Y5ZrSb6 (C2/m)

The starting structure is a calculated one from the Alexandria database (agm006121474).

We optimised the atoms and lattice with plane-wave r2SCAN in our DFT code, keeping the symmetry. We then ran the hybrid HSE06 (our DFT code) on the result. For comparison we relaxed it with PBEsol (our DFT code).

Computing times, on virtual CPUs of a shared AMD EPYC server
Method | k-points | One run
r2SCAN (our DFT code) | 5×5×4 | 87 s on 1 CPU
r2SCAN (VASP) | 5×5×4 | not given
PBEsol (our DFT code) | 5×5×4 | 55 s on 1 CPU
r2SCAN+SOC (our DFT code) | 5×5×4 | 65 s on 4 CPUs
r2SCAN-L (VASP) | 5×5×4 | not given
HSE06 (our DFT code) | 5×5×4 | 49 s on 8 CPUs
HSEsol (our DFT code) | 5×5×4 | 51 s on 8 CPUs
One run is the wall time to compute the 12-atom cell from scratch, at fixed geometry with those k-points, plus any analysis of its bands, orbitals and charges, which differs between methods.

HSE06 tends to make a metal's bands too wide and its moments too large, so a GGA is often nearer to measurement. The density of states is a broadened average over interpolated bands, and can be 20% or more from the value at the Fermi level itself.

The crystal is monoclinic (C2/m). Its primitive cell in extended XYZ format, in Å:
12
Lattice="3.7597 -6.5071 -0.001 3.7597 6.5071 -0.001 -2.512 0 7.0796" pbc="T T T"
Y 0 0 0
Y 3.76 -2.216 -0.001
Y 3.76 2.216 -0.001
Y 2.504 -4.353 3.539
Y 2.504 4.353 3.539
Zr 2.504 0 3.539
Sb 0.07 0 5.286
Sb 4.938 0 1.791
Sb 3.72 -2.113 5.262
Sb 1.287 2.113 1.815
Sb 1.287 -2.113 1.815
Sb 3.72 2.113 5.262

Formation energy (eV/atom): r2SCAN gives −1.295, PBEsol gives −1.112
Volume per atom (Å³): r2SCAN gives 28.86, PBEsol gives 27.67
Bulk modulus (GPa): PBEsol gives 71
Density of states within 0.4 eV of E_F (states/eV per atom): r2SCAN gives 0.26, HSE06 gives 0.22, PBEsol gives 0.28
Shear modulus (GPa): PBEsol gives 40
Debye temperature from elasticity (K): PBEsol gives 276

It has no band gap in r2SCAN, and the states at the Fermi level are mainly Y d and Zr d. It has none in HSE06 or HSEsol either.

At 0 K, PBEsol finds no imaginary vibration at the zone centre.